Relaxed structures: ZrSn3Se8

In ZrSn3Se8, one Se atom in 24 (next to 3 Sn) was replaced by P, S or I. All runs used one cell of 36 atoms, in which the atoms and the lattice relaxed.

ZrSn3Se8 (P-3m1), relaxed in PBE+D3(BJ) (GPAW):
{"group": "P-3m1", "cell": {"a": 7.637, "c": 5.997}, "sites": [["Se", "2d", "1/3", "2/3", 0.7373], ["Se", "6i", 0.1645, 0.329, 0.2684], ["Sn", "3e", 0, 0.5, 0], ["Zr", "1a", 0, 0, 0]]}

ZrSn3Se8 (P-3m1), relaxed in optB88-vdW (CP2K):
{"group": "P-3m1", "cell": {"a": 7.823, "c": 6.143}, "sites": [["Se", "2d", "1/3", "2/3", 0.7402], ["Se", "6i", 0.1632, 0.3264, 0.2625], ["Sn", "3e", 0, 0.5, 0], ["Zr", "1a", 0, 0, 0]]}

P substituting for Se (next to 3 Sn) in ZrSn3Se8 (P-3m1), 1 in 24, relaxed in PBE+D3(BJ) (GPAW):
{"group": "R3", "cell": {"a": 13.279, "c": 17.612}, "sites": [["P", "3a", 0, 0, 0.5805], ["Se", "3a", 0, 0, 0.2456], ["Se", "3a", 0, 0, 0.9107], ["Se", "9b", 0.0006, 0.3269, 0.7535], ["Se", "9b", 0.0008, 0.8297, 0.7589], ["Se", "9b", 0.001, 0.8318, 0.0901], ["Se", "9b", 0.0037, 0.5054, 0.9081], ["Se", "9b", 0.1634, 0.8273, 0.5747], ["Se", "9b", 0.1651, 0.8308, 0.9124], ["Se", "9b", 0.1658, 0.6684, 0.0921], ["Sn", "9b", 0.0005, 0.1666, 0.3349], ["Sn", "9b", 0.1633, 0.0001, 0.6616], ["Sn", "9b", 0.1664, 0.0002, 0], ["Zr", "9b", 0.0066, 0.667, 0.3346]]}

P substituting for Se (next to 3 Sn) in ZrSn3Se8 (P-3m1), 1 in 24, relaxed in optB88-vdW (CP2K):
{"group": "R3", "cell": {"a": 13.599, "c": 18.11}, "sites": [["P", "3a", 0, 0, 0.2503], ["Se", "3a", 0, 0, 0.5784], ["Se", "3a", 0, 0, 0.9128], ["Se", "9b", 0.0004, 0.3272, 0.419], ["Se", "9b", 0.0008, 0.8275, 0.424], ["Se", "9b", 0.0011, 0.8309, 0.7544], ["Se", "9b", 0.0032, 0.5067, 0.577], ["Se", "9b", 0.162, 0.8264, 0.2437], ["Se", "9b", 0.1638, 0.8297, 0.5812], ["Se", "9b", 0.1647, 0.6683, 0.7558], ["Sn", "9b", 0, 0.1663, 0.0009], ["Sn", "9b", 0.0001, 0.1662, 0.6664], ["Sn", "9b", 0.1642, 0, 0.3286], ["Zr", "9b", 0.0072, 0.6669, 0.0018]]}

S substituting for Se (next to 3 Sn) in ZrSn3Se8 (P-3m1), 1 in 24, relaxed in PBE+D3(BJ) (GPAW):
{"group": "R3", "cell": {"a": 13.194, "c": 18.005}, "sites": [["S", "3a", 0, 0, 0.2543], ["Se", "3a", 0, 0, 0.5783], ["Se", "3a", 0, 0, 0.9123], ["Se", "9b", 0, 0.3335, 0.0871], ["Se", "9b", 0.0004, 0.832, 0.7556], ["Se", "9b", 0.0025, 0.5042, 0.9107], ["Se", "9b", 0.1645, 0.8308, 0.5761], ["Se", "9b", 0.1646, 0.667, 0.0896], ["Se", "9b", 0.1654, 0.8297, 0.9104], ["Se", "9b", 0.1659, 0.6669, 0.7566], ["Sn", "9b", 0.0003, 0.1647, 0.333], ["Sn", "9b", 0.0009, 0.168, 0.9993], ["Sn", "9b", 0.1663, 0.4986, 0.3321], ["Zr", "9b", 0.0033, 0.6683, 0.6679]]}

S substituting for Se (next to 3 Sn) in ZrSn3Se8 (P-3m1), 1 in 24, relaxed in optB88-vdW (CP2K):
{"group": "R3", "cell": {"a": 13.518, "c": 18.422}, "sites": [["S", "3a", 0, 0, 0.2552], ["Se", "3a", 0, 0, 0.579], ["Se", "3a", 0, 0, 0.9131], ["Se", "9b", 0.0001, 0.3331, 0.7528], ["Se", "9b", 0.0003, 0.8309, 0.7536], ["Se", "9b", 0.0027, 0.5057, 0.9125], ["Se", "9b", 0.1629, 0.8291, 0.578], ["Se", "9b", 0.1635, 0.6671, 0.0878], ["Se", "9b", 0.1639, 0.828, 0.9124], ["Se", "9b", 0.1646, 0.6668, 0.7547], ["Sn", "9b", 0.0003, 0.1648, 0.333], ["Sn", "9b", 0.0011, 0.1683, 0.9991], ["Sn", "9b", 0.1661, 0.4983, 0.3317], ["Zr", "9b", 0.0034, 0.6685, 0.6686]]}

I substituting for Se (next to 3 Sn) in ZrSn3Se8 (P-3m1), 1 in 24, relaxed in PBE+D3(BJ) (GPAW):
{"group": "R3", "cell": {"a": 13.293, "c": 18.317}, "sites": [["I", "3a", 0, 0, 0.2339], ["Se", "3a", 0, 0, 0.5814], ["Se", "3a", 0, 0, 0.9125], ["Se", "9b", 0.0005, 0.8302, 0.4192], ["Se", "9b", 0.0006, 0.4979, 0.9139], ["Se", "9b", 0.0013, 0.8281, 0.0852], ["Se", "9b", 0.0016, 0.5006, 0.2436], ["Se", "9b", 0.0075, 0.3344, 0.7563], ["Se", "9b", 0.1625, 0.668, 0.4216], ["Se", "9b", 0.1671, 0.3344, 0.9142], ["Sn", "9b", 0.0012, 0.1652, 0.6692], ["Sn", "9b", 0.1591, 0.4916, 0.0077], ["Sn", "9b", 0.1653, 0.0011, 0.0002], ["Zr", "9b", 0.0027, 0.6636, 0.3262]]}

I substituting for Se (next to 3 Sn) in ZrSn3Se8 (P-3m1), 1 in 24, relaxed in optB88-vdW (CP2K):
{"group": "R3", "cell": {"a": 13.603, "c": 18.82}, "sites": [["I", "3a", 0, 0, 0.2331], ["Se", "3a", 0, 0, 0.5832], ["Se", "3a", 0, 0, 0.9143], ["Se", "9b", 0.0001, 0.4986, 0.9158], ["Se", "9b", 0.0004, 0.8285, 0.4172], ["Se", "9b", 0.0009, 0.8256, 0.0833], ["Se", "9b", 0.0016, 0.5015, 0.2457], ["Se", "9b", 0.0066, 0.3344, 0.7555], ["Se", "9b", 0.1598, 0.6677, 0.4194], ["Se", "9b", 0.1668, 0.8327, 0.9158], ["Sn", "9b", 0.0009, 0.1643, 0.6706], ["Sn", "9b", 0.1594, 0.4921, 0.0084], ["Sn", "9b", 0.1645, 0.0007, 0.0015], ["Zr", "9b", 0.0019, 0.6636, 0.3232]]}
